Relaxed structures: SiO2

Hydrostatic pressure was applied to SiO2. The atoms and the lattice relaxed at each pressure.

SiO2 (P3221), at 1.5 GPa, relaxed in PBEsol (VASP):
{"group": "P3_221", "cell": {"a": 4.881, "c": 5.391}, "sites": [["O", "6c", 0.1316, 0.722, 0.5564], ["Si", "3a", 0, 0.4637, "1/3"]]}

SiO2 (P3221), at 1.5 GPa, relaxed in PBE (our DFT code):
{"group": "P3_221", "cell": {"a": 4.946, "c": 5.446}, "sites": [["O", "6c", 0.1424, 0.7309, 0.5497], ["Si", "3a", 0, 0.469, "1/3"]]}

SiO2 (P3221), at 3 GPa, relaxed in PBEsol (VASP):
{"group": "P3_221", "cell": {"a": 4.816, "c": 5.344}, "sites": [["O", "6c", 0.1202, 0.7138, 0.5627], ["Si", "3a", 0, 0.4584, "1/3"]]}

SiO2 (P3221), at 3 GPa, relaxed in PBE (our DFT code):
{"group": "P3_221", "cell": {"a": 4.883, "c": 5.397}, "sites": [["O", "6c", 0.1307, 0.7219, 0.5568], ["Si", "3a", 0, 0.4636, "1/3"]]}

SiO2 (P3221), at 6 GPa, relaxed in PBEsol (VASP):
{"group": "P3_221", "cell": {"a": 4.713, "c": 5.28}, "sites": [["O", "6c", 0.1037, 0.7031, 0.5702], ["Si", "3a", 0, 0.4511, "1/3"]]}

SiO2 (P3221), at 6 GPa, relaxed in PBE (our DFT code):
{"group": "P3_221", "cell": {"a": 4.78, "c": 5.326}, "sites": [["O", "6c", 0.1136, 0.71, 0.5657], ["Si", "3a", 0, 0.456, "1/3"]]}

SiO2 (P3221), at 6 GPa, relaxed in r2SCAN (our DFT code):
{"group": "P3_221", "cell": {"a": 4.71, "c": 5.267}, "sites": [["O", "6c", 0.1082, 0.7055, 0.5682], ["Si", "3a", 0, 0.4526, "1/3"]]}
